Relaxed structures: CdMgSSe

A uniaxial stress strained CdMgSSe along [1-100]. Positive strain is tensile. Indices refer to the conventional cell of the ordered crystal (P3m1). The atoms and the rest of the lattice relaxed, so that the only stress is the imposed one.

CdMgSSe (P3m1), relaxed in LDA (SIESTA):
{"group": "P3m1", "cell": {"a": 4.122, "c": 13.4}, "sites": [["Cd", "1b", "1/3", "2/3", 0.0132], ["Cd", "1c", "2/3", "1/3", 0.7465], ["Mg", "1a", 0, 0, 0.2526], ["Mg", "1b", "1/3", "2/3", 0.4885], ["S", "1a", 0, 0, 0.0712], ["S", "1b", "1/3", "2/3", 0.306], ["Se", "1b", "1/3", "2/3", 0.8192], ["Se", "1c", "2/3", "1/3", 0.5527]]}

CdMgSSe (P3m1), +0.5% uniaxial strain along [1-100], relaxed in PBE (GPAW):
{"group": "Cm", "cell": {"a": 7.327, "b": 4.2, "c": 13.684, "beta": 90.0}, "sites": [["Cd", "2a", 0.1659, 0.5, 0.0141], ["Cd", "2a", 0.3342, 0, 0.7446], ["Mg", "2a", 0.1675, 0.5, 0.487], ["Mg", "2a", 0.4992, 0.5, 0.2546], ["S", "2a", 0.1667, 0.5, 0.3067], ["S", "2a", 0.4982, 0.5, 0.0746], ["Se", "2a", 0.1664, 0.5, 0.8187], ["Se", "2a", 0.3352, 0, 0.5497]]}

CdMgSSe (P3m1), +0.5% uniaxial strain along [1-100], relaxed in LDA (SIESTA):
{"group": "Cm", "cell": {"a": 7.174, "b": 4.111, "c": 13.385, "beta": 90.01}, "sites": [["Cd", "2a", 0.1653, 0.5, 0.0134], ["Cd", "2a", 0.3347, 0, 0.7467], ["Mg", "2a", 0.1676, 0.5, 0.4886], ["Mg", "2a", 0.4991, 0.5, 0.2527], ["S", "2a", 0.1668, 0.5, 0.3059], ["S", "2a", 0.4976, 0.5, 0.071], ["Se", "2a", 0.1668, 0.5, 0.8191], ["Se", "2a", 0.3354, 0, 0.5526]]}

CdMgSSe (P3m1), +1% uniaxial strain along [1-100], relaxed in PBE (GPAW):
{"group": "Cm", "cell": {"a": 7.364, "b": 4.19, "c": 13.668, "beta": 90.0}, "sites": [["Cd", "2a", 0.1651, 0.5, 0.0143], ["Cd", "2a", 0.3351, 0, 0.7448], ["Mg", "2a", 0.1683, 0.5, 0.4871], ["Mg", "2a", 0.4985, 0.5, 0.2547], ["S", "2a", 0.1667, 0.5, 0.3065], ["S", "2a", 0.4964, 0.5, 0.0745], ["Se", "2a", 0.1662, 0.5, 0.8186], ["Se", "2a", 0.337, 0, 0.5495]]}

CdMgSSe (P3m1), +1% uniaxial strain along [1-100], relaxed in LDA (SIESTA):
{"group": "Cm", "cell": {"a": 7.21, "b": 4.101, "c": 13.368, "beta": 90.02}, "sites": [["Cd", "2a", 0.1643, 0.5, 0.0136], ["Cd", "2a", 0.3354, 0, 0.7468], ["Mg", "2a", 0.1687, 0.5, 0.4887], ["Mg", "2a", 0.4985, 0.5, 0.2528], ["S", "2a", 0.1671, 0.5, 0.3058], ["S", "2a", 0.4955, 0.5, 0.0709], ["Se", "2a", 0.1663, 0.5, 0.819], ["Se", "2a", 0.3377, 0, 0.5525]]}

CdMgSSe (P3m1), +1.5% uniaxial strain along [1-100], relaxed in PBE (GPAW):
{"group": "Cm", "cell": {"a": 7.4, "b": 4.181, "c": 13.651, "beta": 90.01}, "sites": [["Cd", "2a", 0.1643, 0.5, 0.0144], ["Cd", "2a", 0.3361, 0, 0.7449], ["Mg", "2a", 0.1691, 0.5, 0.4872], ["Mg", "2a", 0.4977, 0.5, 0.2548], ["S", "2a", 0.1667, 0.5, 0.3064], ["S", "2a", 0.4947, 0.5, 0.0744], ["Se", "2a", 0.1661, 0.5, 0.8185], ["Se", "2a", 0.3387, 0, 0.5494]]}

CdMgSSe (P3m1), +1.5% uniaxial strain along [1-100], relaxed in LDA (SIESTA):
{"group": "Cm", "cell": {"a": 7.246, "b": 4.09, "c": 13.35, "beta": 90.04}, "sites": [["Cd", "2a", 0.1631, 0.5, 0.0137], ["Cd", "2a", 0.336, 0, 0.747], ["Mg", "2a", 0.17, 0.5, 0.4888], ["Mg", "2a", 0.4978, 0.5, 0.2529], ["S", "2a", 0.1673, 0.5, 0.3056], ["S", "2a", 0.4932, 0.5, 0.0707], ["Se", "2a", 0.1658, 0.5, 0.8189], ["Se", "2a", 0.3401, 0, 0.5523]]}

CdMgSSe (P3m1), +1.5% uniaxial strain along [1-100], other dimensions held, relaxed in PBE (GPAW):
{"group": "Cm", "cell": {"a": 7.4, "b": 4.209, "c": 13.699, "beta": 90.0}, "sites": [["Cd", "2a", 0.1651, 0.5, 0.9857], ["Cd", "2a", 0.3352, 0, 0.2549], ["Mg", "2a", 0.1683, 0.5, 0.5128], ["Mg", "2a", 0.4985, 0.5, 0.7454], ["S", "2a", 0.1667, 0.5, 0.6935], ["S", "2a", 0.4964, 0.5, 0.9257], ["Se", "2a", 0.1662, 0.5, 0.1816], ["Se", "2a", 0.337, 0, 0.4505]]}

CdMgSSe (P3m1), +1.5% uniaxial strain along [1-100], other dimensions held, relaxed in LDA (SIESTA):
{"group": "Cm", "cell": {"a": 7.246, "b": 4.121, "c": 13.401, "beta": 90.0}, "sites": [["Cd", "2a", 0.1645, 0.5, 0.9864], ["Cd", "2a", 0.3351, 0, 0.2528], ["Mg", "2a", 0.1686, 0.5, 0.5111], ["Mg", "2a", 0.4987, 0.5, 0.7474], ["S", "2a", 0.1671, 0.5, 0.6942], ["S", "2a", 0.4957, 0.5, 0.9295], ["Se", "2a", 0.1661, 0.5, 0.1812], ["Se", "2a", 0.3375, 0, 0.4475]]}
